Relaxed structures: RuCo3Al4

In RuCo3Al4, every Co atom was replaced by Ni, Cu or Rh. Each began in the structure of RuCo3Al4, and the atoms and the lattice relaxed within its symmetry.

RuCo3Al4 (P4/mmm), relaxed in OFR2 (VASP):
{"group": "P4/mmm", "cell": {"a": 2.865, "c": 11.442}, "sites": [["Al", "2h", 0.5, 0.5, 0.1225], ["Al", "2h", 0.5, 0.5, 0.3674], ["Co", "1a", 0, 0, 0], ["Co", "2g", 0, 0, 0.2427], ["Ru", "1b", 0, 0, 0.5]]}

RuCo3Al4 (P4/mmm), relaxed in HISS (our DFT code):
{"group": "P4/mmm", "cell": {"a": 2.849, "c": 11.333}, "sites": [["Al", "2h", 0.5, 0.5, 0.1232], ["Al", "2h", 0.5, 0.5, 0.3704], ["Co", "1a", 0, 0, 0], ["Co", "2g", 0, 0, 0.2432], ["Ru", "1b", 0, 0, 0.5]]}

RuCo3Al4 (P4/mmm), relaxed in vdW-DF-cx (SIESTA):
{"group": "P4/mmm", "cell": {"a": 2.889, "c": 11.52}, "sites": [["Al", "2h", 0.5, 0.5, 0.1223], ["Al", "2h", 0.5, 0.5, 0.367], ["Co", "1a", 0, 0, 0], ["Co", "2g", 0, 0, 0.2428], ["Ru", "1b", 0, 0, 0.5]]}

RuNi3Al4 (P4/mmm), relaxed in OFR2 (VASP):
{"group": "P4/mmm", "cell": {"a": 2.949, "c": 11.151}, "sites": [["Al", "2h", 0.5, 0.5, 0.1223], ["Al", "2h", 0.5, 0.5, 0.3716], ["Ni", "1a", 0, 0, 0], ["Ni", "2g", 0, 0, 0.2424], ["Ru", "1b", 0, 0, 0.5]]}

RuNi3Al4 (P4/mmm), relaxed in vdW-DF-cx (SIESTA):
{"group": "P4/mmm", "cell": {"a": 2.952, "c": 11.313}, "sites": [["Al", "2h", 0.5, 0.5, 0.1224], ["Al", "2h", 0.5, 0.5, 0.3707], ["Ni", "1a", 0, 0, 0], ["Ni", "2g", 0, 0, 0.2431], ["Ru", "1b", 0, 0, 0.5]]}

RuCu3Al4 (P4/mmm), relaxed in OFR2 (VASP):
{"group": "P4/mmm", "cell": {"a": 3.04, "c": 11.197}, "sites": [["Al", "2h", 0.5, 0.5, 0.1249], ["Al", "2h", 0.5, 0.5, 0.3782], ["Cu", "1a", 0, 0, 0], ["Cu", "2g", 0, 0, 0.2468], ["Ru", "1b", 0, 0, 0.5]]}

RuCu3Al4 (P4/mmm), relaxed in HISS (our DFT code):
{"group": "P4/mmm", "cell": {"a": 2.98, "c": 11.859}, "sites": [["Al", "2h", 0.5, 0.5, 0.1297], ["Al", "2h", 0.5, 0.5, 0.3847], ["Cu", "1a", 0, 0, 0], ["Cu", "2g", 0, 0, 0.2531], ["Ru", "1b", 0, 0, 0.5]]}

RuCu3Al4 (P4/mmm), relaxed in HSE06 (our DFT code):
{"group": "P4/mmm", "cell": {"a": 3.007, "c": 11.747}, "sites": [["Al", "2h", 0.5, 0.5, 0.1286], ["Al", "2h", 0.5, 0.5, 0.3835], ["Cu", "1a", 0, 0, 0], ["Cu", "2g", 0, 0, 0.2513], ["Ru", "1b", 0, 0, 0.5]]}

RuCu3Al4 (P4/mmm), relaxed in vdW-DF-cx (SIESTA):
{"group": "P4/mmm", "cell": {"a": 3.06, "c": 11.257}, "sites": [["Al", "2h", 0.5, 0.5, 0.1247], ["Al", "2h", 0.5, 0.5, 0.3775], ["Cu", "1a", 0, 0, 0], ["Cu", "2g", 0, 0, 0.2462], ["Ru", "1b", 0, 0, 0.5]]}

RuRh3Al4 (P4/mmm), relaxed in OFR2 (VASP):
{"group": "P4/mmm", "cell": {"a": 2.973, "c": 11.878}, "sites": [["Al", "2h", 0.5, 0.5, 0.1264], ["Al", "2h", 0.5, 0.5, 0.3795], ["Rh", "1a", 0, 0, 0], ["Rh", "2g", 0, 0, 0.2486], ["Ru", "1b", 0, 0, 0.5]]}

RuRh3Al4 (P4/mmm), relaxed in HISS (our DFT code):
{"group": "P4/mmm", "cell": {"a": 2.964, "c": 11.782}, "sites": [["Al", "2h", 0.5, 0.5, 0.1271], ["Al", "2h", 0.5, 0.5, 0.3817], ["Rh", "1a", 0, 0, 0], ["Rh", "2g", 0, 0, 0.2487], ["Ru", "1b", 0, 0, 0.5]]}

RuRh3Al4 (P4/mmm), relaxed in vdW-DF-cx (SIESTA):
{"group": "P4/mmm", "cell": {"a": 2.991, "c": 11.951}, "sites": [["Al", "2h", 0.5, 0.5, 0.1263], ["Al", "2h", 0.5, 0.5, 0.3791], ["Rh", "1a", 0, 0, 0], ["Rh", "2g", 0, 0, 0.2487], ["Ru", "1b", 0, 0, 0.5]]}

RuRh3Al4 (P4/mmm), held on the lattice of RuCo3Al4, relaxed in r2SCAN (our DFT code):
{"group": "P4/mmm", "cell": {"a": 2.872, "c": 11.461}, "sites": [["Al", "2h", 0.5, 0.5, 0.1263], ["Al", "2h", 0.5, 0.5, 0.3788], ["Rh", "1a", 0, 0, 0], ["Rh", "2g", 0, 0, 0.2489], ["Ru", "1b", 0, 0, 0.5]]}

RuRh3Al4 (P4/mmm), held on the lattice of RuCo3Al4, relaxed in PBEsol (our DFT code):
{"group": "P4/mmm", "cell": {"a": 2.868, "c": 11.456}, "sites": [["Al", "2h", 0.5, 0.5, 0.1262], ["Al", "2h", 0.5, 0.5, 0.3785], ["Rh", "1a", 0, 0, 0], ["Rh", "2g", 0, 0, 0.2489], ["Ru", "1b", 0, 0, 0.5]]}

RuRh3Al4 (P4/mmm), held on the lattice of RuCo3Al4, relaxed in OFR2 (VASP):
{"group": "P4/mmm", "cell": {"a": 2.865, "c": 11.442}, "sites": [["Al", "2h", 0.5, 0.5, 0.1262], ["Al", "2h", 0.5, 0.5, 0.3785], ["Rh", "1a", 0, 0, 0], ["Rh", "2g", 0, 0, 0.2489], ["Ru", "1b", 0, 0, 0.5]]}

RuRh3Al4 (P4/mmm), held on the lattice of RuCo3Al4, relaxed in HISS (our DFT code):
{"group": "P4/mmm", "cell": {"a": 2.85, "c": 11.333}, "sites": [["Al", "2h", 0.5, 0.5, 0.1267], ["Al", "2h", 0.5, 0.5, 0.3805], ["Rh", "1a", 0, 0, 0], ["Rh", "2g", 0, 0, 0.249], ["Ru", "1b", 0, 0, 0.5]]}

RuRh3Al4 (P4/mmm), held on the lattice of RuCo3Al4, relaxed in HSE06 (our DFT code):
{"group": "P4/mmm", "cell": {"a": 2.865, "c": 11.396}, "sites": [["Al", "2h", 0.5, 0.5, 0.1268], ["Al", "2h", 0.5, 0.5, 0.3802], ["Rh", "1a", 0, 0, 0], ["Rh", "2g", 0, 0, 0.2489], ["Ru", "1b", 0, 0, 0.5]]}

RuRh3Al4 (P4/mmm), held on the lattice of RuCo3Al4, relaxed in vdW-DF-cx (SIESTA):
{"group": "P4/mmm", "cell": {"a": 2.889, "c": 11.52}, "sites": [["Al", "2h", 0.5, 0.5, 0.1261], ["Al", "2h", 0.5, 0.5, 0.3783], ["Rh", "1a", 0, 0, 0], ["Rh", "2g", 0, 0, 0.2488], ["Ru", "1b", 0, 0, 0.5]]}
